Relaxed structures: Li2SO4

In Li2SO4, one O atom in 24 (2-fold site) was replaced by N or P. All runs used one cell of 42 atoms, in which the atoms and the lattice relaxed.

Li2SO4 (Cmcm), relaxed in HSE06:
{"group": "Cmcm", "cell": {"a": 5.538, "b": 8.157, "c": 6.097}, "sites": [["Li", "4a", 0, 0, 0], ["Li", "4c", 0, 0.3297, 0.75], ["O", "8f", 0, 0.2486, 0.054], ["O", "8g", 0.2149, 0.4615, 0.25], ["S", "4c", 0, 0.3526, 0.25]]}

Li2SO4 (Cmcm), relaxed in PBEsol:
{"group": "Cmcm", "cell": {"a": 5.486, "b": 8.157, "c": 6.106}, "sites": [["Li", "4a", 0, 0, 0], ["Li", "4c", 0, 0.3284, 0.75], ["O", "8f", 0, 0.2479, 0.0527], ["O", "8g", 0.2189, 0.4631, 0.25], ["S", "4c", 0, 0.3529, 0.25]]}

Li2SO4 (Cmcm), relaxed in r2SCAN+rVV10:
{"group": "Cmcm", "cell": {"a": 5.442, "b": 8.074, "c": 6.076}, "sites": [["Li", "4a", 0, 0, 0], ["Li", "4c", 0, 0.3258, 0.75], ["O", "8f", 0, 0.2481, 0.0528], ["O", "8g", 0.2197, 0.4641, 0.25], ["S", "4c", 0, 0.3536, 0.25]]}

N substituting for O (2-fold site) in Li2SO4 (Cmcm), 1 in 24, spin-polarized, relaxed in HSE06:
42
Lattice="2.8178 -4.0801 6.1156 2.7717 4.0446 6.1124 -5.6097 0.0283 6.123" pbc="T T T"
Li -0.112 -0.004 3.093
O -1.592 0.316 4.595
O 1.547 0.351 4.577
O 0.012 -2.023 5.79
Li -0.143 -0.002 6.104
O 2.806 -2.046 6.44
O -0.016 2.02 6.427
S 2.801 -1.208 7.644
O -3.989 -0.313 7.643
Li -2.837 1.388 7.635
Li 2.807 1.384 7.65
S -0.014 2.855 7.63
O 1.177 3.742 7.642
Li 0.029 -2.679 7.653
S -2.793 -1.192 7.665
O -1.607 -0.298 7.659
O 1.606 -0.327 7.654
O 2.798 -2.069 8.83
O -0.02 1.998 8.816
O -2.794 -2.017 8.879
Li 0.173 -0.03 9.176
O 0.013 -2.054 9.51
O 2.783 2.027 9.507
O -2.882 2.1 9.489
O -1.168 -3.794 10.708
S 0.021 -2.904 10.707
Li 2.816 -1.422 10.69
Li -2.762 -1.333 10.719
O 1.621 0.273 10.7
O 3.997 0.307 10.699
N -1.551 0.43 10.704
S 2.8 1.184 10.703
S -2.877 1.267 10.699
Li -0.321 2.473 10.708
O 0.005 -2.051 11.903
O -2.873 2.097 11.912
Li 0.195 -0.035 12.214
Li -2.781 -4.011 12.257
O -0.009 1.98 12.602
O 1.614 -0.333 13.746
O -1.625 -0.287 13.771
Li -0.064 0.041 15.284

N substituting for O (2-fold site) in Li2SO4 (Cmcm), 1 in 24, spin-polarized, relaxed in PBEsol:
42
Lattice="2.7847 -4.0867 6.1218 2.7416 4.0527 6.1185 -5.5322 0.0266 6.1227" pbc="T T T"
Li -0.059 -0.006 3.079
O -1.568 0.28 4.594
O 1.499 0.335 4.586
O 0.019 -2.022 5.802
Li 2.786 -4.048 6.127
Li -0.069 -0.002 6.109
O 2.771 -2.06 6.434
O -0.02 2.021 6.421
S 2.771 -1.207 7.642
O 1.568 -0.31 7.647
Li -2.78 1.403 7.64
S -0.011 2.866 7.634
O 1.19 3.764 7.638
Li 0.035 -2.678 7.652
S -2.751 -1.185 7.679
O -3.957 -0.294 7.66
O -1.552 -0.282 7.682
Li 2.776 1.39 7.661
O 2.767 -2.069 8.843
O -0.008 2.001 8.83
O -2.755 -2.028 8.895
Li 0.12 -0.026 9.189
O 0.016 -2.056 9.507
O 2.759 2.034 9.506
O -2.84 2.099 9.49
O -1.194 -3.807 10.712
S 0.015 -2.916 10.712
Li 2.771 -1.423 10.696
Li -2.713 -1.348 10.725
O 1.579 0.267 10.709
O 3.977 0.289 10.708
N -1.504 0.412 10.715
S -2.821 1.248 10.708
S 2.772 1.181 10.712
Li -0.244 2.502 10.717
O 0.007 -2.055 11.917
O -2.832 2.094 11.93
Li 0.131 -0.031 12.225
O 0.003 1.996 12.605
O -1.561 -0.282 13.761
O 1.571 -0.32 13.765
Li 0.001 0.037 15.299

N substituting for O (2-fold site) in Li2SO4 (Cmcm), 1 in 24, spin-polarized, relaxed in r2SCAN:
42
Lattice="2.7871 -4.0696 6.1163 2.7403 4.0347 6.1138 -5.5328 0.0296 6.1174" pbc="T T T"
Li -0.06 -0.003 3.078
O -1.58 0.277 4.59
O 1.49 0.342 4.583
O 0.02 -2.017 5.792
Li -0.07 0 6.103
O 2.771 -2.047 6.436
O -0.021 2.017 6.425
Li 0.039 -2.655 7.647
S 2.774 -1.199 7.638
O -3.951 -0.29 7.649
O 1.576 -0.307 7.643
Li -2.776 1.408 7.634
S -0.011 2.857 7.632
O 1.186 3.748 7.636
S -2.75 -1.177 7.666
O -1.556 -0.281 7.668
Li 2.785 1.396 7.653
O 2.769 -2.055 8.833
O -0.011 1.998 8.822
O -2.755 -2.015 8.876
Li 0.134 -0.027 9.175
O 0.02 -2.049 9.503
O 2.759 2.022 9.503
O -2.836 2.085 9.485
O -1.192 -3.783 10.703
S 0.015 -2.902 10.703
Li -2.744 -1.361 10.713
Li 2.776 -1.43 10.69
O 1.586 0.264 10.701
O 3.974 0.29 10.7
N -1.523 0.392 10.705
S -2.833 1.247 10.699
S 2.772 1.173 10.703
Li -0.231 2.5 10.708
O 0.012 -2.048 11.903
O -2.829 2.083 11.916
Li -2.741 -4.005 12.241
Li 0.142 -0.03 12.219
O 0 1.992 12.593
O -1.564 -0.278 13.751
O 1.579 -0.317 13.755
Li -0.001 0.034 15.285

N substituting for O (2-fold site) in Li2SO4 (Cmcm), 1 in 24, spin-polarized, relaxed in r2SCAN+rVV10:
42
Lattice="2.7647 -4.0452 6.0918 2.7188 4.0114 6.0898 -5.488 0.0294 6.0928" pbc="T T T"
Li -0.052 -0.002 3.062
O -1.563 0.264 4.571
O 1.463 0.335 4.565
O 0.021 -2.002 5.773
Li -0.056 0 6.08
O 2.749 -2.038 6.405
O -0.022 2.003 6.398
Li 0.04 -2.628 7.616
S -2.727 -1.166 7.636
S 2.753 -1.188 7.605
O -3.927 -0.279 7.62
O -1.532 -0.271 7.642
O 1.556 -0.295 7.608
Li -2.748 1.412 7.604
Li 2.764 1.4 7.624
S -0.01 2.843 7.603
O 1.186 3.735 7.605
O -2.734 -2.006 8.842
O 2.747 -2.042 8.801
O -0.008 1.985 8.793
Li 0.122 -0.026 9.138
O -2.811 2.072 9.443
O 0.02 -2.034 9.461
O 2.738 2.013 9.462
Li 2.749 -1.432 10.648
O -1.196 -3.765 10.66
S 0.012 -2.886 10.66
Li -2.731 -1.367 10.669
O 1.565 0.256 10.659
O 3.953 0.281 10.658
N -1.506 0.373 10.662
S -2.811 1.235 10.657
S 2.751 1.164 10.661
Li -0.213 2.486 10.665
O 0.013 -2.033 11.859
O -2.805 2.07 11.873
Li -2.717 -3.984 12.19
Li 0.129 -0.029 12.174
O 0.002 1.982 12.537
O -1.539 -0.269 13.692
O 1.557 -0.307 13.704
Li 0.005 0.031 15.224
